Relaxed structures: MgZrGa2

In MgZrGa2, every Zr atom was replaced by Nb or Hf. Each began in the structure of MgZrGa2, and the atoms and the lattice relaxed within its symmetry.

MgZrGa2 (P4/mmm), relaxed in SOGGA (VASP):
{"group": "P4/mmm", "cell": {"a": 4.184, "c": 3.968}, "sites": [["Ga", "2e", 0, 0.5, 0.5], ["Mg", "1a", 0, 0, 0], ["Zr", "1c", 0.5, 0.5, 0]]}

MgZrGa2 (P4/mmm), relaxed in LDA (GPAW):
{"group": "P4/mmm", "cell": {"a": 4.154, "c": 3.935}, "sites": [["Ga", "2e", 0, 0.5, 0.5], ["Mg", "1a", 0, 0, 0], ["Zr", "1c", 0.5, 0.5, 0]]}

MgZrGa2 (P4/mmm), relaxed in LAK (VASP):
{"group": "P4/mmm", "cell": {"a": 4.267, "c": 4.052}, "sites": [["Ga", "2e", 0, 0.5, 0.5], ["Mg", "1a", 0, 0, 0], ["Zr", "1c", 0.5, 0.5, 0]]}

MgZrGa2 (P4/mmm), relaxed in vdW-DF-C09 (SIESTA):
{"group": "P4/mmm", "cell": {"a": 4.227, "c": 3.987}, "sites": [["Ga", "2e", 0, 0.5, 0.5], ["Mg", "1a", 0, 0, 0], ["Zr", "1c", 0.5, 0.5, 0]]}

MgNbGa2 (P4/mmm), relaxed in SOGGA (VASP):
{"group": "P4/mmm", "cell": {"a": 4.09, "c": 3.841}, "sites": [["Ga", "2e", 0, 0.5, 0.5], ["Mg", "1a", 0, 0, 0], ["Nb", "1c", 0.5, 0.5, 0]]}

MgNbGa2 (P4/mmm), relaxed in LDA (GPAW):
{"group": "P4/mmm", "cell": {"a": 4.069, "c": 3.811}, "sites": [["Ga", "2e", 0, 0.5, 0.5], ["Mg", "1a", 0, 0, 0], ["Nb", "1c", 0.5, 0.5, 0]]}

MgNbGa2 (P4/mmm), relaxed in LAK (VASP):
{"group": "P4/mmm", "cell": {"a": 4.149, "c": 3.951}, "sites": [["Ga", "2e", 0, 0.5, 0.5], ["Mg", "1a", 0, 0, 0], ["Nb", "1c", 0.5, 0.5, 0]]}

MgHfGa2 (P4/mmm), relaxed in PBEsol (VASP):
{"group": "P4/mmm", "cell": {"a": 4.181, "c": 3.935}, "sites": [["Ga", "2e", 0, 0.5, 0.5], ["Hf", "1c", 0.5, 0.5, 0], ["Mg", "1a", 0, 0, 0]]}

MgHfGa2 (P4/mmm), relaxed in SOGGA (VASP):
{"group": "P4/mmm", "cell": {"a": 4.169, "c": 3.931}, "sites": [["Ga", "2e", 0, 0.5, 0.5], ["Hf", "1c", 0.5, 0.5, 0], ["Mg", "1a", 0, 0, 0]]}

MgHfGa2 (P4/mmm), relaxed in LDA (GPAW):
{"group": "P4/mmm", "cell": {"a": 4.141, "c": 3.909}, "sites": [["Ga", "2e", 0, 0.5, 0.5], ["Hf", "1c", 0.5, 0.5, 0], ["Mg", "1a", 0, 0, 0]]}

MgHfGa2 (P4/mmm), relaxed in LAK (VASP):
{"group": "P4/mmm", "cell": {"a": 4.238, "c": 4.006}, "sites": [["Ga", "2e", 0, 0.5, 0.5], ["Hf", "1c", 0.5, 0.5, 0], ["Mg", "1a", 0, 0, 0]]}

MgHfGa2 (P4/mmm), relaxed in HSE06 (VASP):
{"group": "P4/mmm", "cell": {"a": 4.203, "c": 3.982}, "sites": [["Ga", "2e", 0, 0.5, 0.5], ["Hf", "1c", 0.5, 0.5, 0], ["Mg", "1a", 0, 0, 0]]}

MgHfGa2 (P4/mmm), relaxed in vdW-DF-C09 (SIESTA):
{"group": "P4/mmm", "cell": {"a": 4.212, "c": 3.955}, "sites": [["Ga", "2e", 0, 0.5, 0.5], ["Hf", "1c", 0.5, 0.5, 0], ["Mg", "1a", 0, 0, 0]]}

MgNbGa2 (P4/mmm), held on the lattice of MgZrGa2, relaxed in r2SCAN (VASP):
{"group": "P4/mmm", "cell": {"a": 4.219, "c": 4.0}, "sites": [["Ga", "2e", 0, 0.5, 0.5], ["Mg", "1a", 0, 0, 0], ["Nb", "1c", 0.5, 0.5, 0]]}

MgNbGa2 (P4/mmm), held on the lattice of MgZrGa2, relaxed in PBEsol (VASP):
{"group": "P4/mmm", "cell": {"a": 4.196, "c": 3.973}, "sites": [["Ga", "2e", 0, 0.5, 0.5], ["Mg", "1a", 0, 0, 0], ["Nb", "1c", 0.5, 0.5, 0]]}

MgNbGa2 (P4/mmm), held on the lattice of MgZrGa2, relaxed in SOGGA (VASP):
{"group": "P4/mmm", "cell": {"a": 4.183, "c": 3.968}, "sites": [["Ga", "2e", 0, 0.5, 0.5], ["Mg", "1a", 0, 0, 0], ["Nb", "1c", 0.5, 0.5, 0]]}

MgNbGa2 (P4/mmm), held on the lattice of MgZrGa2, relaxed in LDA (GPAW):
{"group": "P4/mmm", "cell": {"a": 4.154, "c": 3.936}, "sites": [["Ga", "2e", 0, 0.5, 0.5], ["Mg", "1a", 0, 0, 0], ["Nb", "1c", 0.5, 0.5, 0]]}

MgNbGa2 (P4/mmm), held on the lattice of MgZrGa2, relaxed in LAK (VASP):
{"group": "P4/mmm", "cell": {"a": 4.267, "c": 4.052}, "sites": [["Ga", "2e", 0, 0.5, 0.5], ["Mg", "1a", 0, 0, 0], ["Nb", "1c", 0.5, 0.5, 0]]}

MgNbGa2 (P4/mmm), held on the lattice of MgZrGa2, relaxed in HSE06 (VASP):
{"group": "P4/mmm", "cell": {"a": 4.222, "c": 4.018}, "sites": [["Ga", "2e", 0, 0.5, 0.5], ["Mg", "1a", 0, 0, 0], ["Nb", "1c", 0.5, 0.5, 0]]}
